Relaxed structures: Ga3BN2Sb2

In Ga3BN2Sb2, every Ga atom was replaced by Al or In. Each began in the structure of Ga3BN2Sb2, and the atoms and the lattice relaxed within its symmetry.

Ga3BN2Sb2 (Pm), unstable to distortion according to a learned potential, relaxed in r2SCAN+D3(BJ) (our DFT code):
{"group": "Pm", "cell": {"a": 5.068, "b": 2.841, "c": 9.367, "beta": 94.14}, "sites": [["B", "1a", 0.9513, 0, 0.745], ["Ga", "1a", 0.61, 0, 0.4948], ["Ga", "1b", 0.0518, 0.5, 0.0078], ["Ga", "1b", 0.4782, 0.5, 0.7994], ["N", "1a", 0.6632, 0, 0.7132], ["N", "1b", 0.0873, 0.5, 0.7639], ["Sb", "1a", 0.0961, 0, 0.3865], ["Sb", "1b", 0.562, 0.5, 0.0893]]}

Ga3BN2Sb2 (Pm), unstable to distortion according to a learned potential, relaxed in rVV10 (our DFT code):
{"group": "Pm", "cell": {"a": 5.216, "b": 2.884, "c": 9.553, "beta": 94.42}, "sites": [["B", "1a", 0.9515, 0, 0.7435], ["Ga", "1a", 0.6117, 0, 0.4921], ["Ga", "1b", 0.0503, 0.5, 0.0202], ["Ga", "1b", 0.4768, 0.5, 0.7969], ["N", "1a", 0.6685, 0, 0.7146], ["N", "1b", 0.0858, 0.5, 0.76], ["Sb", "1a", 0.0964, 0, 0.3835], ["Sb", "1b", 0.5591, 0.5, 0.0893]]}

Ga3BN2Sb2 (Pm), unstable to distortion according to a learned potential, relaxed in HSE06+D3(BJ) (our DFT code):
{"group": "Pm", "cell": {"a": 5.046, "b": 2.809, "c": 8.925, "beta": 94.53}, "sites": [["B", "1a", 0.956, 0, 0.7427], ["Ga", "1a", 0.6063, 0, 0.486], ["Ga", "1b", 0.0494, 0.5, 0.0181], ["Ga", "1b", 0.4794, 0.5, 0.8023], ["N", "1a", 0.6655, 0, 0.712], ["N", "1b", 0.0912, 0.5, 0.7595], ["Sb", "1a", 0.0914, 0, 0.3723], ["Sb", "1b", 0.5607, 0.5, 0.1072]]}

Ga3BN2Sb2 (Pm), unstable to distortion according to a learned potential, relaxed in LDA (CP2K):
{"group": "Pm", "cell": {"a": 5.056, "b": 2.826, "c": 9.178, "beta": 94.28}, "sites": [["B", "1a", 0.9545, 0, 0.7436], ["Ga", "1a", 0.6091, 0, 0.4916], ["Ga", "1b", 0.0488, 0.5, 0.01], ["Ga", "1b", 0.4791, 0.5, 0.8006], ["N", "1a", 0.6652, 0, 0.7132], ["N", "1b", 0.0888, 0.5, 0.7622], ["Sb", "1a", 0.0946, 0, 0.3834], ["Sb", "1b", 0.5599, 0.5, 0.0955]]}

Al3BN2Sb2 (Pm), unstable to distortion according to a learned potential, relaxed in rVV10 (our DFT code):
{"group": "Pm", "cell": {"a": 5.041, "b": 2.901, "c": 9.559, "beta": 93.86}, "sites": [["Al", "1a", 0.6092, 0, 0.5072], ["Al", "1b", 0.0525, 0.5, 0.9866], ["Al", "1b", 0.4804, 0.5, 0.7949], ["B", "1a", 0.9521, 0, 0.7485], ["N", "1a", 0.6574, 0, 0.7177], ["N", "1b", 0.0934, 0.5, 0.7667], ["Sb", "1a", 0.0929, 0, 0.389], ["Sb", "1b", 0.5621, 0.5, 0.0894]]}

Al3BN2Sb2 (Pm), unstable to distortion according to a learned potential, relaxed in HSE06+D3(BJ) (our DFT code):
{"group": "Pm", "cell": {"a": 4.995, "b": 2.824, "c": 8.655, "beta": 94.45}, "sites": [["Al", "1a", 0.6075, 0, 0.4889], ["Al", "1b", 0.0544, 0.5, 0.0058], ["Al", "1b", 0.4773, 0.5, 0.7966], ["B", "1a", 0.9538, 0, 0.7483], ["N", "1a", 0.6574, 0, 0.7148], ["N", "1b", 0.094, 0.5, 0.7638], ["Sb", "1a", 0.0904, 0, 0.3691], ["Sb", "1b", 0.5652, 0.5, 0.1126]]}

Al3BN2Sb2 (Pm), unstable to distortion according to a learned potential, relaxed in LDA (CP2K):
{"group": "Pm", "cell": {"a": 4.965, "b": 2.843, "c": 9.061, "beta": 93.93}, "sites": [["Al", "1a", 0.607, 0, 0.5004], ["Al", "1b", 0.0511, 0.5, 0.9927], ["Al", "1b", 0.481, 0.5, 0.7959], ["B", "1a", 0.9559, 0, 0.7476], ["N", "1a", 0.658, 0, 0.7161], ["N", "1b", 0.0954, 0.5, 0.7662], ["Sb", "1a", 0.0906, 0, 0.3831], ["Sb", "1b", 0.5611, 0.5, 0.0979]]}

In3BN2Sb2 (Pm), relaxed in rVV10 (our DFT code):
{"group": "Pm", "cell": {"a": 5.587, "b": 2.974, "c": 10.62, "beta": 95.3}, "sites": [["B", "1a", 0.9411, 0, 0.7271], ["In", "1a", 0.6225, 0, 0.4801], ["In", "1b", 0.0723, 0.5, 0.1337], ["In", "1b", 0.4573, 0.5, 0.7781], ["N", "1a", 0.6797, 0, 0.6955], ["N", "1b", 0.0621, 0.5, 0.7372], ["Sb", "1a", 0.108, 0, 0.3973], ["Sb", "1b", 0.557, 0.5, 0.051]]}

In3BN2Sb2 (Pm), relaxed in HSE06+D3(BJ) (our DFT code):
{"group": "Pm", "cell": {"a": 5.455, "b": 2.922, "c": 9.904, "beta": 96.01}, "sites": [["B", "1a", 0.9415, 0, 0.7268], ["In", "1a", 0.6173, 0, 0.4684], ["In", "1b", 0.0765, 0.5, 0.134], ["In", "1b", 0.4582, 0.5, 0.7793], ["N", "1a", 0.6744, 0, 0.692], ["N", "1b", 0.064, 0.5, 0.7384], ["Sb", "1a", 0.1053, 0, 0.3991], ["Sb", "1b", 0.5628, 0.5, 0.0619]]}

In3BN2Sb2 (Pm), relaxed in LDA (CP2K):
{"group": "Pm", "cell": {"a": 5.468, "b": 2.903, "c": 10.21, "beta": 95.33}, "sites": [["B", "1a", 0.9453, 0, 0.7257], ["In", "1a", 0.621, 0, 0.4766], ["In", "1b", 0.0687, 0.5, 0.134], ["In", "1b", 0.4591, 0.5, 0.7794], ["N", "1a", 0.6788, 0, 0.6937], ["N", "1b", 0.0654, 0.5, 0.7363], ["Sb", "1a", 0.1076, 0, 0.3989], ["Sb", "1b", 0.5541, 0.5, 0.0554]]}

Al3BN2Sb2 (Pm), held on the lattice of Ga3BN2Sb2, relaxed in r2SCAN+D3(BJ) (our DFT code):
{"group": "Pm", "cell": {"a": 5.068, "b": 2.841, "c": 9.369, "beta": 94.15}, "sites": [["Al", "1a", 0.6127, 0, 0.5045], ["Al", "1b", 0.0536, 0.5, 0.9893], ["Al", "1b", 0.4769, 0.5, 0.7931], ["B", "1a", 0.9496, 0, 0.7505], ["N", "1a", 0.6571, 0, 0.7162], ["N", "1b", 0.0912, 0.5, 0.7678], ["Sb", "1a", 0.0963, 0, 0.3929], ["Sb", "1b", 0.5626, 0.5, 0.0857]]}

Al3BN2Sb2 (Pm), held on the lattice of Ga3BN2Sb2, relaxed in rVV10 (our DFT code):
{"group": "Pm", "cell": {"a": 5.226, "b": 2.881, "c": 9.532, "beta": 94.49}, "sites": [["Al", "1a", 0.6127, 0, 0.5039], ["Al", "1b", 0.0586, 0.5, 0.9913], ["Al", "1b", 0.4752, 0.5, 0.7915], ["B", "1a", 0.9456, 0, 0.7492], ["N", "1a", 0.658, 0, 0.7174], ["N", "1b", 0.087, 0.5, 0.7679], ["Sb", "1a", 0.0954, 0, 0.3955], ["Sb", "1b", 0.5674, 0.5, 0.0834]]}

Al3BN2Sb2 (Pm), held on the lattice of Ga3BN2Sb2, relaxed in HSE06+D3(BJ) (our DFT code):
{"group": "Pm", "cell": {"a": 5.047, "b": 2.809, "c": 8.928, "beta": 94.55}, "sites": [["Al", "1a", 0.61, 0, 0.4936], ["Al", "1b", 0.0547, 0.5, 0.0023], ["Al", "1b", 0.4767, 0.5, 0.7958], ["B", "1a", 0.9517, 0, 0.7492], ["N", "1a", 0.6577, 0, 0.7144], ["N", "1b", 0.0921, 0.5, 0.7663], ["Sb", "1a", 0.0923, 0, 0.3749], ["Sb", "1b", 0.5649, 0.5, 0.1034]]}

Al3BN2Sb2 (Pm), held on the lattice of Ga3BN2Sb2, relaxed in LDA (CP2K):
{"group": "Pm", "cell": {"a": 5.057, "b": 2.826, "c": 9.176, "beta": 94.29}, "sites": [["Al", "1a", 0.61, 0, 0.5012], ["Al", "1b", 0.0536, 0.5, 0.9929], ["Al", "1b", 0.4777, 0.5, 0.7937], ["B", "1a", 0.9521, 0, 0.7486], ["N", "1a", 0.6582, 0, 0.716], ["N", "1b", 0.0921, 0.5, 0.7674], ["Sb", "1a", 0.0929, 0, 0.3891], ["Sb", "1b", 0.5633, 0.5, 0.0911]]}
